KCuF2 (P4/mmm)

This crystal was derived from LiCuCl2 (P4/mmm; itself made from LiCl by substitution) by replacing Cl by F, then replacing Li by K.

Method
PBE: plane-wave DFT (Quantum ESPRESSO), gave the structure
SevenNet-l3i5: machine-learned potential, relaxed for itself
r2SCAN+D3(BJ): meta-GGA DFT (VASP), at the PBE geometry

Computing times, on virtual CPUs of a shared server
Method | k-points | One run
PBE (Quantum ESPRESSO) | 11×11×9 | 2.6 min on 1 CPU
PBE+D3(BJ) (VASP) | 11×11×9 | not given
r2SCAN+D3(BJ) (VASP) | 11×11×9 | not given
SevenNet-l3i5 | n/a | under 1 s on 1 CPU
One run is the wall time to compute the 4-atom cell from scratch, at fixed geometry with those k-points, plus any analysis of its bands, orbitals and charges, which differs between methods.

A machine-learned potential finds that this structure, once disturbed, distorts and gains at least 268 meV per atom. The density of states is a broadened average over interpolated bands, and can be 20% or more from the value at the Fermi level itself. The orbitals' densities at the program's own Fermi level add up to more than the PBE density of states. Two such values in three are over 10% too low, and some by half. The Fermi velocity is from interpolated bands, which at times puts it 10 to 20% too low.

Structure
data_KCuF2
_symmetry_space_group_name_H-M 'P4/mmm'
_symmetry_Int_Tables_number 123
_cell_length_a 3.566
_cell_length_b 3.566
_cell_length_c 4.954
_cell_angle_alpha 90
_cell_angle_beta 90
_cell_angle_gamma 90
loop_
_atom_site_label
_atom_site_fract_x
_atom_site_fract_y
_atom_site_fract_z
K1 0 0 0
F1 0 0 0.5
F2 0.5 0.5 0
Cu1 0.5 0.5 0.5

Stability
At 0 K, SevenNet-l3i5 finds it unstable, with imaginary vibration at the zone centre (down to 205i cm⁻¹).

Properties
Property | Method and value
Formation energy (eV/atom) | PBE gives −1.593, SevenNet-l3i5 gives −1.691
Volume per atom (Å³) | PBE gives 15.75, SevenNet-l3i5 gives 15.88
Bulk modulus (GPa) | SevenNet-l3i5 gives 43
Density of states at E_F (states/eV per atom) | PBE gives 0.18, r2SCAN+D3(BJ) gives 0.10
Shear modulus (GPa) | SevenNet-l3i5 gives 16
Mean Fermi velocity (10⁵ m/s) | PBE gives 1.6

It has no band gap in PBE, and the states at the Fermi level are mainly Cu d.